Relaxed structures: CaYCu2Sn2

In CaYCu2Sn2, every Cu atom was replaced by Li, Pd, Ag or Au. Each began in the structure of CaYCu2Sn2, and the atoms and the lattice relaxed within its symmetry.

CaYCu2Sn2 (P-3m1), unstable to distortion according to a learned potential, relaxed in PBEsol (our DFT code):
{"group": "P-3m1", "cell": {"a": 4.514, "c": 7.356}, "sites": [["Ca", "1a", 0, 0, 0], ["Cu", "2d", "1/3", "2/3", 0.2906], ["Sn", "2d", "1/3", "2/3", 0.7309], ["Y", "1b", 0, 0, 0.5]]}

CaYCu2Sn2 (P-3m1), unstable to distortion according to a learned potential, relaxed in AM05 (VASP):
{"group": "P-3m1", "cell": {"a": 4.53, "c": 7.34}, "sites": [["Ca", "1a", 0, 0, 0], ["Cu", "2d", "1/3", "2/3", 0.2921], ["Sn", "2d", "1/3", "2/3", 0.7293], ["Y", "1b", 0, 0, 0.5]]}

CaYCu2Sn2 (P-3m1), unstable to distortion according to a learned potential, relaxed in SOGGA (VASP):
{"group": "P-3m1", "cell": {"a": 4.516, "c": 7.28}, "sites": [["Ca", "1a", 0, 0, 0], ["Cu", "2d", "1/3", "2/3", 0.2922], ["Sn", "2d", "1/3", "2/3", 0.7295], ["Y", "1b", 0, 0, 0.5]]}

CaYCu2Sn2 (P-3m1), unstable to distortion according to a learned potential, relaxed in r2SCAN+D3(BJ) (our DFT code):
{"group": "P-3m1", "cell": {"a": 4.507, "c": 7.471}, "sites": [["Ca", "1a", 0, 0, 0], ["Cu", "2d", "1/3", "2/3", 0.284], ["Sn", "2d", "1/3", "2/3", 0.7348], ["Y", "1b", 0, 0, 0.5]]}

CaYCu2Sn2 (P-3m1), unstable to distortion according to a learned potential, relaxed in HSE06 (our DFT code):
{"group": "P-3m1", "cell": {"a": 4.561, "c": 7.584}, "sites": [["Ca", "1a", 0, 0, 0], ["Cu", "2d", "1/3", "2/3", 0.2857], ["Sn", "2d", "1/3", "2/3", 0.7293], ["Y", "1b", 0, 0, 0.5]]}

CaYCu2Sn2 (P-3m1), unstable to distortion according to a learned potential, relaxed in rev-vdW-DF2 (CP2K):
{"group": "P-3m1", "cell": {"a": 4.585, "c": 7.525}, "sites": [["Ca", "1a", 0, 0, 0], ["Cu", "2d", "1/3", "2/3", 0.2877], ["Sn", "2d", "1/3", "2/3", 0.7357], ["Y", "1b", 0, 0, 0.5]]}

CaYLi2Sn2 (P-3m1), relaxed in PBEsol (our DFT code):
{"group": "P-3m1", "cell": {"a": 4.736, "c": 7.266}, "sites": [["Ca", "1a", 0, 0, 0], ["Li", "2d", "1/3", "2/3", 0.2706], ["Sn", "2d", "1/3", "2/3", 0.7256], ["Y", "1b", 0, 0, 0.5]]}

CaYLi2Sn2 (P-3m1), relaxed in SOGGA (VASP):
{"group": "P-3m1", "cell": {"a": 4.733, "c": 7.224}, "sites": [["Ca", "1a", 0, 0, 0], ["Li", "2d", "1/3", "2/3", 0.2697], ["Sn", "2d", "1/3", "2/3", 0.725], ["Y", "1b", 0, 0, 0.5]]}

CaYLi2Sn2 (P-3m1), relaxed in r2SCAN+D3(BJ) (our DFT code):
{"group": "P-3m1", "cell": {"a": 4.739, "c": 7.349}, "sites": [["Ca", "1a", 0, 0, 0], ["Li", "2d", "1/3", "2/3", 0.2704], ["Sn", "2d", "1/3", "2/3", 0.7283], ["Y", "1b", 0, 0, 0.5]]}

CaYLi2Sn2 (P-3m1), relaxed in HSE06 (our DFT code):
{"group": "P-3m1", "cell": {"a": 4.775, "c": 7.405}, "sites": [["Ca", "1a", 0, 0, 0], ["Li", "2d", "1/3", "2/3", 0.2732], ["Sn", "2d", "1/3", "2/3", 0.7244], ["Y", "1b", 0, 0, 0.5]]}

CaYLi2Sn2 (P-3m1), relaxed in rev-vdW-DF2 (CP2K):
{"group": "P-3m1", "cell": {"a": 4.8, "c": 7.403}, "sites": [["Ca", "1a", 0, 0, 0], ["Li", "2d", "1/3", "2/3", 0.2648], ["Sn", "2d", "1/3", "2/3", 0.7288], ["Y", "1b", 0, 0, 0.5]]}

CaYPd2Sn2 (P-3m1), relaxed in PBEsol (our DFT code):
{"group": "P-3m1", "cell": {"a": 4.68, "c": 6.93}, "sites": [["Ca", "1a", 0, 0, 0], ["Pd", "2d", "1/3", "2/3", 0.2868], ["Sn", "2d", "1/3", "2/3", 0.7301], ["Y", "1b", 0, 0, 0.5]]}

CaYPd2Sn2 (P-3m1), relaxed in SOGGA (VASP):
{"group": "P-3m1", "cell": {"a": 4.674, "c": 6.862}, "sites": [["Ca", "1a", 0, 0, 0], ["Pd", "2d", "1/3", "2/3", 0.2857], ["Sn", "2d", "1/3", "2/3", 0.7303], ["Y", "1b", 0, 0, 0.5]]}

CaYPd2Sn2 (P-3m1), relaxed in r2SCAN+D3(BJ) (our DFT code):
{"group": "P-3m1", "cell": {"a": 4.691, "c": 6.972}, "sites": [["Ca", "1a", 0, 0, 0], ["Pd", "2d", "1/3", "2/3", 0.2853], ["Sn", "2d", "1/3", "2/3", 0.7317], ["Y", "1b", 0, 0, 0.5]]}

CaYPd2Sn2 (P-3m1), relaxed in HSE06 (our DFT code):
{"group": "P-3m1", "cell": {"a": 4.717, "c": 7.123}, "sites": [["Ca", "1a", 0, 0, 0], ["Pd", "2d", "1/3", "2/3", 0.2941], ["Sn", "2d", "1/3", "2/3", 0.7229], ["Y", "1b", 0, 0, 0.5]]}

CaYPd2Sn2 (P-3m1), relaxed in rev-vdW-DF2 (CP2K):
{"group": "P-3m1", "cell": {"a": 4.756, "c": 7.068}, "sites": [["Ca", "1a", 0, 0, 0], ["Pd", "2d", "1/3", "2/3", 0.2892], ["Sn", "2d", "1/3", "2/3", 0.7335], ["Y", "1b", 0, 0, 0.5]]}

CaYAg2Sn2 (P-3m1), unstable to distortion according to a learned potential, relaxed in PBEsol (our DFT code):
{"group": "P-3m1", "cell": {"a": 4.731, "c": 7.306}, "sites": [["Ag", "2d", "1/3", "2/3", 0.2757], ["Ca", "1a", 0, 0, 0], ["Sn", "2d", "1/3", "2/3", 0.7293], ["Y", "1b", 0, 0, 0.5]]}

CaYAg2Sn2 (P-3m1), unstable to distortion according to a learned potential, relaxed in SOGGA (VASP):
{"group": "P-3m1", "cell": {"a": 4.725, "c": 7.238}, "sites": [["Ag", "2d", "1/3", "2/3", 0.2772], ["Ca", "1a", 0, 0, 0], ["Sn", "2d", "1/3", "2/3", 0.7288], ["Y", "1b", 0, 0, 0.5]]}

CaYAg2Sn2 (P-3m1), unstable to distortion according to a learned potential, relaxed in r2SCAN+D3(BJ) (our DFT code):
{"group": "P-3m1", "cell": {"a": 4.732, "c": 7.409}, "sites": [["Ag", "2d", "1/3", "2/3", 0.2673], ["Ca", "1a", 0, 0, 0], ["Sn", "2d", "1/3", "2/3", 0.7329], ["Y", "1b", 0, 0, 0.5]]}

CaYAg2Sn2 (P-3m1), unstable to distortion according to a learned potential, relaxed in HSE06 (our DFT code):
{"group": "P-3m1", "cell": {"a": 4.778, "c": 7.51}, "sites": [["Ag", "2d", "1/3", "2/3", 0.272], ["Ca", "1a", 0, 0, 0], ["Sn", "2d", "1/3", "2/3", 0.7262], ["Y", "1b", 0, 0, 0.5]]}

CaYAg2Sn2 (P-3m1), unstable to distortion according to a learned potential, relaxed in rev-vdW-DF2 (CP2K):
{"group": "P-3m1", "cell": {"a": 4.826, "c": 7.409}, "sites": [["Ag", "2d", "1/3", "2/3", 0.2753], ["Ca", "1a", 0, 0, 0], ["Sn", "2d", "1/3", "2/3", 0.7321], ["Y", "1b", 0, 0, 0.5]]}

CaYAu2Sn2 (P-3m1), unstable to distortion according to a learned potential, relaxed in PBEsol (our DFT code):
{"group": "P-3m1", "cell": {"a": 4.704, "c": 7.288}, "sites": [["Au", "2d", "1/3", "2/3", 0.2842], ["Ca", "1a", 0, 0, 0], ["Sn", "2d", "1/3", "2/3", 0.7361], ["Y", "1b", 0, 0, 0.5]]}

CaYAu2Sn2 (P-3m1), unstable to distortion according to a learned potential, relaxed in AM05 (VASP):
{"group": "P-3m1", "cell": {"a": 4.705, "c": 7.289}, "sites": [["Au", "2d", "1/3", "2/3", 0.2844], ["Ca", "1a", 0, 0, 0], ["Sn", "2d", "1/3", "2/3", 0.7342], ["Y", "1b", 0, 0, 0.5]]}

CaYAu2Sn2 (P-3m1), unstable to distortion according to a learned potential, relaxed in SOGGA (VASP):
{"group": "P-3m1", "cell": {"a": 4.696, "c": 7.211}, "sites": [["Au", "2d", "1/3", "2/3", 0.2845], ["Ca", "1a", 0, 0, 0], ["Sn", "2d", "1/3", "2/3", 0.7349], ["Y", "1b", 0, 0, 0.5]]}

CaYAu2Sn2 (P-3m1), unstable to distortion according to a learned potential, relaxed in r2SCAN+D3(BJ) (our DFT code):
{"group": "P-3m1", "cell": {"a": 4.685, "c": 7.446}, "sites": [["Au", "2d", "1/3", "2/3", 0.2764], ["Ca", "1a", 0, 0, 0], ["Sn", "2d", "1/3", "2/3", 0.7409], ["Y", "1b", 0, 0, 0.5]]}

CaYAu2Sn2 (P-3m1), unstable to distortion according to a learned potential, relaxed in HSE06 (our DFT code):
{"group": "P-3m1", "cell": {"a": 4.703, "c": 7.607}, "sites": [["Au", "2d", "1/3", "2/3", 0.2728], ["Ca", "1a", 0, 0, 0], ["Sn", "2d", "1/3", "2/3", 0.7328], ["Y", "1b", 0, 0, 0.5]]}

CaYAu2Sn2 (P-3m1), unstable to distortion according to a learned potential, relaxed in rev-vdW-DF2 (CP2K):
{"group": "P-3m1", "cell": {"a": 4.774, "c": 7.445}, "sites": [["Au", "2d", "1/3", "2/3", 0.2981], ["Ca", "1a", 0, 0, 0], ["Sn", "2d", "1/3", "2/3", 0.7473], ["Y", "1b", 0, 0, 0.5]]}

CaYAu2Sn2 (P-3m1), held on the lattice of CaYCu2Sn2, relaxed in r2SCAN (our DFT code):
{"group": "P-3m1", "cell": {"a": 4.524, "c": 7.605}, "sites": [["Au", "2d", "1/3", "2/3", 0.2784], ["Ca", "1a", 0, 0, 0], ["Sn", "2d", "1/3", "2/3", 0.7547], ["Y", "1b", 0, 0, 0.5]]}

CaYAu2Sn2 (P-3m1), held on the lattice of CaYCu2Sn2, relaxed in PBEsol (our DFT code):
{"group": "P-3m1", "cell": {"a": 4.514, "c": 7.356}, "sites": [["Au", "2d", "1/3", "2/3", 0.2588], ["Ca", "1a", 0, 0, 0], ["Sn", "2d", "1/3", "2/3", 0.7428], ["Y", "1b", 0, 0, 0.5]]}

CaYAu2Sn2 (P-3m1), held on the lattice of CaYCu2Sn2, relaxed in SOGGA (VASP):
{"group": "P-3m1", "cell": {"a": 4.517, "c": 7.279}, "sites": [["Au", "2d", "1/3", "2/3", 0.2614], ["Ca", "1a", 0, 0, 0], ["Sn", "2d", "1/3", "2/3", 0.7428], ["Y", "1b", 0, 0, 0.5]]}

CaYAu2Sn2 (P-3m1), held on the lattice of CaYCu2Sn2, relaxed in r2SCAN+D3(BJ) (our DFT code):
{"group": "P-3m1", "cell": {"a": 4.507, "c": 7.472}, "sites": [["Au", "2d", "1/3", "2/3", 0.2701], ["Ca", "1a", 0, 0, 0], ["Sn", "2d", "1/3", "2/3", 0.7525], ["Y", "1b", 0, 0, 0.5]]}

CaYAu2Sn2 (P-3m1), held on the lattice of CaYCu2Sn2, relaxed in HSE06 (our DFT code):
{"group": "P-3m1", "cell": {"a": 4.561, "c": 7.584}, "sites": [["Au", "2d", "1/3", "2/3", 0.2609], ["Ca", "1a", 0, 0, 0], ["Sn", "2d", "1/3", "2/3", 0.7381], ["Y", "1b", 0, 0, 0.5]]}

CaYAu2Sn2 (P-3m1), held on the lattice of CaYCu2Sn2, relaxed in rev-vdW-DF2 (CP2K):
{"group": "P-3m1", "cell": {"a": 4.586, "c": 7.525}, "sites": [["Au", "2d", "1/3", "2/3", 0.2926], ["Ca", "1a", 0, 0, 0], ["Sn", "2d", "1/3", "2/3", 0.7632], ["Y", "1b", 0, 0, 0.5]]}
